Relaxed structures: CoNiAs

One point defect at a time was put into CoNiAs: Co vacancy; Ni-on-As antisite (next to 3 Co and 6 Ni); H interstitial. The perfect cell has 27 atoms. Its lattice was held, and the atoms relaxed.

A neutral Co vacancy in CoNiAs (P-62m), 27-atom cell, relaxed in r2SCAN:
26
Lattice="-3.0163 -5.2243 3.387 6.0325 0 3.387 -3.0163 5.2243 3.387" pbc="T T T"
Co 2.382 0 3.348
Co -1.083 -2.117 3.386
As 0.042 0 3.369
Co -1.083 2.117 3.386
Ni -2.207 -3.881 5.049
As -3.015 -1.761 5.022
Ni -1.577 0 5.015
As -3.015 1.761 5.022
Ni -2.207 3.881 5.049
As 0.01 -3.451 5.129
As 3.019 -1.735 5.107
Ni 0.796 -1.331 5.11
Ni 4.46 0 5.092
Ni 0.796 1.331 5.11
As 3.019 1.735 5.107
As 0.01 3.451 5.129
Co 1.848 -3.178 6.777
Co -1.313 -2.007 6.761
As -5.985 0 6.768
As -0.085 0 6.786
Co 2.336 0 6.843
Co -1.313 2.007 6.761
Co 1.848 3.178 6.777
Ni 0.769 -1.368 8.459
Ni -1.593 0 8.513
Ni 0.769 1.368 8.459

A neutral Co vacancy in CoNiAs (P-62m), 27-atom cell, relaxed in PBEsol:
26
Lattice="-3.0089 -5.2115 3.3537 6.0177 0 3.3537 -3.0089 5.2115 3.3537" pbc="T T T"
Co -1.067 -2.121 3.348
As 0.048 0 3.338
Co 2.384 0 3.323
Co -1.067 2.121 3.348
Ni -2.201 -3.868 4.997
As -3.01 -1.752 4.967
Ni -1.574 0 4.957
Ni 4.45 0 5.048
As -3.01 1.752 4.967
Ni -2.201 3.868 4.997
As 0.007 -3.446 5.083
As 3.012 -1.729 5.061
Ni 0.794 -1.332 5.067
Ni 0.794 1.332 5.067
As 3.012 1.729 5.061
As 0.007 3.446 5.083
Co 1.841 -3.168 6.714
Co -1.313 -2.017 6.695
As -5.969 0 6.698
As -0.093 0 6.717
Co -1.313 2.017 6.695
Co 1.841 3.168 6.714
Co 2.331 0 6.774
Ni 0.762 -1.369 8.368
Ni -1.591 0 8.43
Ni 0.762 1.369 8.368

A neutral Ni-on-As antisite (next to 3 Co and 6 Ni) in CoNiAs (P-62m), 27-atom cell, spin-polarized, relaxed in r2SCAN (doubtful):
{"group": "R3m", "cell": {"a": 10.449, "c": 10.161}, "sites": [["As", "3a", 0, 0, 0.3277], ["As", "3a", 0, 0, 0.6735], ["As", "18c", 0.001, 0.3362, 0.1659], ["Co", "9b", 0.0668, 0.5334, 0.6673], ["Co", "9b", 0.071, 0.5355, 0.997], ["Co", "9b", 0.0714, 0.5357, 0.3362], ["Ni", "3a", 0, 0, 0.0001], ["Ni", "9b", 0.1703, 0.0852, 0.5002], ["Ni", "9b", 0.1755, 0.0878, 0.8374], ["Ni", "9b", 0.1762, 0.0881, 0.1629]]}

A neutral Ni-on-As antisite (next to 3 Co and 6 Ni) in CoNiAs (P-62m), 27-atom cell, spin-polarized, relaxed in PBEsol:
{"group": "R3m", "cell": {"a": 10.423, "c": 10.061}, "sites": [["As", "3a", 0, 0, 0.3268], ["As", "3a", 0, 0, 0.6726], ["As", "18c", 0.0007, 0.3315, 0.5], ["Co", "9b", 0.0714, 0.5357, 0.9969], ["Co", "9b", 0.0715, 0.5358, 0.336], ["Co", "9b", 0.0719, 0.536, 0.6667], ["Ni", "3a", 0, 0, 0.0011], ["Ni", "9b", 0.1701, 0.0851, 0.4998], ["Ni", "9b", 0.176, 0.088, 0.8363], ["Ni", "9b", 0.1777, 0.0889, 0.1641]]}

A neutral H interstitial in CoNiAs (P-62m), 27-atom cell, relaxed in r2SCAN:
28
Lattice="-3.0163 -5.2243 3.387 6.0325 0 3.387 -3.0163 5.2243 3.387" pbc="T T T"
Co -1.191 -2.022 3.403
As 0.003 0.001 3.399
Co 2.357 0.071 3.399
Co -1.159 2.063 3.378
As -0.034 -3.523 4.955
Ni -2.242 -3.881 5.069
As -3.001 -1.746 5.095
As 3.027 -1.716 5.062
Ni 0.78 -1.383 5.126
Ni -1.579 0.014 5.087
Ni 4.47 0.017 5.073
Ni 0.767 1.389 5.07
As -3.015 1.75 5.083
As -0.011 3.507 5.088
Ni -2.243 3.861 5.09
As 2.989 1.699 5.189
Co 1.944 -3.102 6.77
H 0.623 -2.151 6.757
Co -1.154 -2.055 6.764
Co -3.69 -0.085 6.754
Co 2.345 0.029 6.796
As -0.027 0.091 6.781
Co -1.171 2.093 6.788
Co 1.796 3.209 6.764
As 3.02 5.199 6.76
Ni 0.772 -1.401 8.416
Ni -1.577 0.016 8.473
Ni 0.801 1.376 8.494

A neutral H interstitial in CoNiAs (P-62m), 27-atom cell, relaxed in PBEsol:
28
Lattice="-3.0089 -5.2115 3.3537 6.0177 0 3.3537 -3.0089 5.2115 3.3537" pbc="T T T"
Co -1.238 -1.994 3.357
As 0.002 0.019 3.363
Co 2.359 0.111 3.37
Co -1.117 2.1 3.352
As -0.031 -3.505 4.882
Ni -2.225 -3.866 5.015
As -2.992 -1.739 5.046
As 3.021 -1.703 4.976
Ni 0.767 -1.386 5.044
Ni -1.578 0.028 5.032
Ni 4.463 0.041 5.012
Ni 0.769 1.385 5.041
As -3.003 1.751 5.034
Ni -2.238 3.855 5.049
As -0.01 3.505 5.064
As 2.976 1.688 5.2
Co 1.985 -3.054 6.681
H 0.569 -2.215 6.724
Co -1.193 -2.051 6.699
Co -3.667 -0.111 6.686
Co 2.347 -0.083 6.72
As -0.026 0.054 6.713
Co -1.156 2.082 6.722
Co 1.783 3.219 6.703
Ni 0.757 -1.419 8.344
Ni -1.575 0.027 8.397
Ni 0.819 1.372 8.383
As 0.017 -0.008 10.041
